Relaxed structures: KAlO2

In KAlO2, every K atom was replaced by Rb or Cs. Each began in the structure of KAlO2, and the atoms and the lattice relaxed within its symmetry.

RbAlO2 (Fd-3m), held on the lattice of KAlO2, relaxed in PBEsol (VASP):
{"group": "Fd-3m", "origin": 2, "cell": {"a": 8.009}, "sites": [["Al", "8a", 0.125, 0.125, 0.125], ["O", "16c", 0, 0, 0], ["Rb", "8b", 0.125, 0.125, 0.625]]}
